Hexagonal LaIrSb from first principles

This crystal was built from LaNiSb (P63/mmc) by replacing Ni by Ir.

Method
Structure relaxed by r2SCAN in a DFT program. Relaxed separately: PBEsol.

Computing times, on virtual CPUs of a shared AMD EPYC server
Method | k-points | One run
r2SCAN | 10×10×5 | 35 s on 1 CPU
PBEsol | 10×10×5 | 27 s on 1 CPU
r2SCAN+rVV10 | 10×10×5 | 26 s on 1 CPU
HSE06 | 8×8×4 | 39 s on 6 CPUs
HSEsol+SOC | 8×8×4 | 3.7 min on 16 CPUs
One run is the wall time to compute the 6-atom cell from scratch, at fixed geometry with those k-points, plus any analysis of its bands, orbitals and charges, which differs between methods.

A machine-learned potential finds that this structure, once disturbed, distorts and gains at least 72 meV per atom. The plasma energy is the unscreened one, from the bands' slopes on the Fermi surface, which was sampled on a fine grid of its own, and not on the k-mesh. It is not the plasmon's energy, which is shifted by transitions between bands. Among metals that have been measured, Drude fits to optical data mostly come within 10% of such values for simple and noble metals. They are up to about 40% lower for transition metals and their compounds, and lower still for strongly correlated ones. The mean over directions is a root mean square. Spin-orbit coupling can matter with Ir: in tests on metals with 5d elements, it lowered the plasma energy by 5% typically and 17% at most. The product ρλ of resistivity and mean free path follows from the Fermi surface alone, which was sampled on a fine grid of its own, and not on the k-mesh. It assumes one mean free path λ for all electrons, and gives neither ρ nor λ by itself. The smaller it is, the less resistivity a thin film's or wire's surfaces add. As a guide to real films it is rough: among metals that have been measured, fits to resistivity against thickness match it for some, and are larger for most, at times tenfold. The mean over directions is a harmonic one. Spin-orbit coupling can matter with Ir: in tests on W and Pt, it raised ρλ by 10 to 25%.

Structure
{"space_group": "P63/mmc (No. 194)", "abc_angstrom": [4.511, 4.511, 8.552], "angles": [90, 90, 120], "sites": [["Ir", "2c", 0.3333, 0.6667, 0.25], ["Sb", "2d", 0.6667, 0.3333, 0.25], ["La", "2a", 0, 0, 0]]}

Properties
Method | Formation energy (eV/atom) | Volume per atom (Å³) | Drude plasma energy (mean over directions), in eV | Resistivity times mean free path, ρλ (mean over directions), in 10⁻¹⁶ Ω m²
r2SCAN | −0.941 | 25.11 | 4.11 | 12.2
PBEsol | −0.783 | 24.02 | 4.02 | 12.6

It has no band gap in r2SCAN. It has none in HSE06 or HSEsol+SOC either.

Stability
At 0 K, PBEsol finds no imaginary vibration at the zone centre, though the machine-learned potential PET-OMat-S finds it unstable, with imaginary vibration at the zone centre (down to 28i cm⁻¹).